Monoclinic Cd3ZnSe4 from first principles

This crystal was modelled from Cd3ZnTe4 (Cm; itself made from CdTe by substitution) by replacing Te by Se.

How was it computed?
PBE: plane-wave DFT (GPAW), gave the structure
HSE06@PBE: hybrid DFT (GPAW), at the PBE geometry
PET-MAD-S 1.6: machine-learned potential, relaxed for itself

Computing times, on virtual CPUs of a shared server
Method | k-points | One run
PBE (GPAW) | 6×6×2 | 5.8 min on 8 CPUs
GLLB-SC (GPAW) | 6×6×2 | 4.1 min on 6 CPUs
HSE06@PBE (GPAW) | 3×3×1 | 3.6 min on 4 CPUs
PET-MAD-S 1.6 | n/a | under 1 s on 1 CPU
One run is the wall time to compute the 16-atom cell from scratch, at fixed geometry with those k-points, plus any analysis of its bands, orbitals and charges, which differs between methods.

Where are the atoms?
The crystal is monoclinic (Cm). Its primitive cell in fractional coordinates:
a, b, c = 8.232, 8.232, 14.872 Å; α, β, γ = 116.76°, 116.76°, 30.14°
Zn 0.7508 0.7508 0.2135
Zn 0.2488 0.2488 0.452
Cd 0.0047 0.0047 0.1715
Cd 0.2518 0.2518 0.965
Cd 0.4957 0.4957 0.4128
Cd 0.9932 0.9932 0.6609
Cd 0.5022 0.5022 0.9196
Cd 0.7506 0.7506 0.7032
Se 0.8141 0.8141 0.0873
Se 0.0625 0.0625 0.8621
Se 0.3041 0.3041 0.3182
Se 0.5732 0.5732 0.1208
Se 0.8033 0.8033 0.5552
Se 0.0712 0.0712 0.371
Se 0.3129 0.3129 0.8245
Se 0.561 0.561 0.6125

What does the calculation predict?
Property | PBE | HSE06@PBE | PET-MAD-S 1.6
Band gap (eV) | 0.60 | 1.43 | n/a
Formation energy (eV/atom) | −0.636 | n/a | −0.777
Volume per atom (Å³) | 27.98 | n/a | 27.22
Bulk modulus (GPa) | n/a | n/a | 50

In PBE the gap is direct; the valence edge is mainly Se p; the conduction edge is mainly Cd s, Se s and Zn s.

What is known of its stability?
At 0 K, PET-MAD-S 1.6 finds no imaginary vibration in a supercell of 64 atoms.